Relaxed structures: TaPtAl

A uniaxial stress strained TaPtAl along [110]. Positive strain is tensile. The atoms and the rest of the lattice relaxed, so that the only stress is the imposed one.

TaPtAl (F-43m), relaxed in LDA (GPAW):
{"group": "F-43m", "cell": {"a": 5.968}, "sites": [["Al", "4b", 0, 0, 0.5], ["Pt", "4c", 0.25, 0.25, 0.25], ["Ta", "4a", 0, 0, 0]]}

TaPtAl (F-43m), relaxed in mBEEF (VASP):
{"group": "F-43m", "cell": {"a": 5.979}, "sites": [["Al", "4b", 0, 0, 0.5], ["Pt", "4c", 0.25, 0.25, 0.25], ["Ta", "4a", 0, 0, 0]]}

TaPtAl (F-43m), -1.2% uniaxial strain along [110], relaxed in r2SCAN (VASP):
{"group": "Imm2", "cell": {"a": 4.216, "b": 4.274, "c": 6.069}, "sites": [["Al", "2a", 0, 0, 0.4988], ["Pt", "2b", 0, 0.5, 0.2498], ["Ta", "2a", 0, 0, 0.0014]]}

TaPtAl (F-43m), -1.2% uniaxial strain along [110], relaxed in PBEsol (Quantum ESPRESSO):
{"group": "Imm2", "cell": {"a": 4.197, "b": 4.255, "c": 6.042}, "sites": [["Al", "2a", 0, 0, 0.5013], ["Pt", "2b", 0, 0.5, 0.7501], ["Ta", "2a", 0, 0, 0.9985]]}

TaPtAl (F-43m), -1.2% uniaxial strain along [110], relaxed in LDA (GPAW):
{"group": "Imm2", "cell": {"a": 4.169, "b": 4.227, "c": 6.002}, "sites": [["Al", "2a", 0, 0, 0.5014], ["Pt", "2b", 0, 0.5, 0.7501], ["Ta", "2a", 0, 0, 0.9985]]}

TaPtAl (F-43m), -1.2% uniaxial strain along [110], relaxed in mBEEF (VASP):
{"group": "Imm2", "cell": {"a": 4.177, "b": 4.234, "c": 6.013}, "sites": [["Al", "2a", 0, 0, 0.5013], ["Pt", "2b", 0, 0.5, 0.7501], ["Ta", "2a", 0, 0, 0.9986]]}

TaPtAl (F-43m), -2.4% uniaxial strain along [110], relaxed in r2SCAN (VASP):
{"group": "Imm2", "cell": {"a": 4.165, "b": 4.281, "c": 6.106}, "sites": [["Al", "2a", 0, 0, 0.5026], ["Pt", "2b", 0, 0.5, 0.7503], ["Ta", "2a", 0, 0, 0.9971]]}

TaPtAl (F-43m), -2.4% uniaxial strain along [110], relaxed in PBEsol (Quantum ESPRESSO):
{"group": "Imm2", "cell": {"a": 4.146, "b": 4.263, "c": 6.079}, "sites": [["Al", "2a", 0, 0, 0.4971], ["Pt", "2b", 0, 0.5, 0.2498], ["Ta", "2a", 0, 0, 0.0031]]}

TaPtAl (F-43m), -2.4% uniaxial strain along [110], relaxed in LDA (GPAW):
{"group": "Imm2", "cell": {"a": 4.119, "b": 4.235, "c": 6.039}, "sites": [["Al", "2a", 0, 0, 0.5029], ["Pt", "2b", 0, 0.5, 0.7502], ["Ta", "2a", 0, 0, 0.9969]]}

TaPtAl (F-43m), -2.4% uniaxial strain along [110], relaxed in mBEEF (VASP):
{"group": "Imm2", "cell": {"a": 4.126, "b": 4.241, "c": 6.048}, "sites": [["Al", "2a", 0, 0, 0.5027], ["Pt", "2b", 0, 0.5, 0.7502], ["Ta", "2a", 0, 0, 0.9971]]}

TaPtAl (F-43m), -3.6% uniaxial strain along [110], relaxed in r2SCAN (VASP):
{"group": "Imm2", "cell": {"a": 4.114, "b": 4.289, "c": 6.144}, "sites": [["Al", "2a", 0, 0, 0.5042], ["Pt", "2b", 0, 0.5, 0.7505], ["Ta", "2a", 0, 0, 0.9954]]}

TaPtAl (F-43m), -3.6% uniaxial strain along [110], relaxed in PBEsol (Quantum ESPRESSO):
{"group": "Imm2", "cell": {"a": 4.095, "b": 4.271, "c": 6.118}, "sites": [["Al", "2a", 0, 0, 0.4954], ["Pt", "2b", 0, 0.5, 0.2497], ["Ta", "2a", 0, 0, 0.0049]]}

TaPtAl (F-43m), -3.6% uniaxial strain along [110], relaxed in LDA (GPAW):
{"group": "Imm2", "cell": {"a": 4.068, "b": 4.243, "c": 6.079}, "sites": [["Al", "2a", 0, 0, 0.5047], ["Pt", "2b", 0, 0.5, 0.7503], ["Ta", "2a", 0, 0, 0.9951]]}

TaPtAl (F-43m), -3.6% uniaxial strain along [110], relaxed in mBEEF (VASP):
{"group": "Imm2", "cell": {"a": 4.075, "b": 4.248, "c": 6.086}, "sites": [["Al", "2a", 0, 0, 0.4957], ["Pt", "2b", 0, 0.5, 0.2497], ["Ta", "2a", 0, 0, 0.0046]]}

TaPtAl (F-43m), -3.6% uniaxial strain along [110], other dimensions held, relaxed in r2SCAN (VASP):
{"group": "Imm2", "cell": {"a": 4.114, "b": 4.268, "c": 6.035}, "sites": [["Al", "2a", 0, 0, 0.5036], ["Pt", "2b", 0, 0.5, 0.7505], ["Ta", "2a", 0, 0, 0.9959]]}

TaPtAl (F-43m), -3.6% uniaxial strain along [110], other dimensions held, relaxed in PBEsol (Quantum ESPRESSO):
{"group": "Imm2", "cell": {"a": 4.095, "b": 4.248, "c": 6.008}, "sites": [["Al", "2a", 0, 0, 0.5039], ["Pt", "2b", 0, 0.5, 0.7504], ["Ta", "2a", 0, 0, 0.9957]]}

TaPtAl (F-43m), -3.6% uniaxial strain along [110], other dimensions held, relaxed in LDA (GPAW):
{"group": "Imm2", "cell": {"a": 4.068, "b": 4.22, "c": 5.968}, "sites": [["Al", "2a", 0, 0, 0.504], ["Pt", "2b", 0, 0.5, 0.7503], ["Ta", "2a", 0, 0, 0.9957]]}

TaPtAl (F-43m), -3.6% uniaxial strain along [110], other dimensions held, relaxed in mBEEF (VASP):
{"group": "Imm2", "cell": {"a": 4.075, "b": 4.228, "c": 5.979}, "sites": [["Al", "2a", 0, 0, 0.5038], ["Pt", "2b", 0, 0.5, 0.7504], ["Ta", "2a", 0, 0, 0.9959]]}
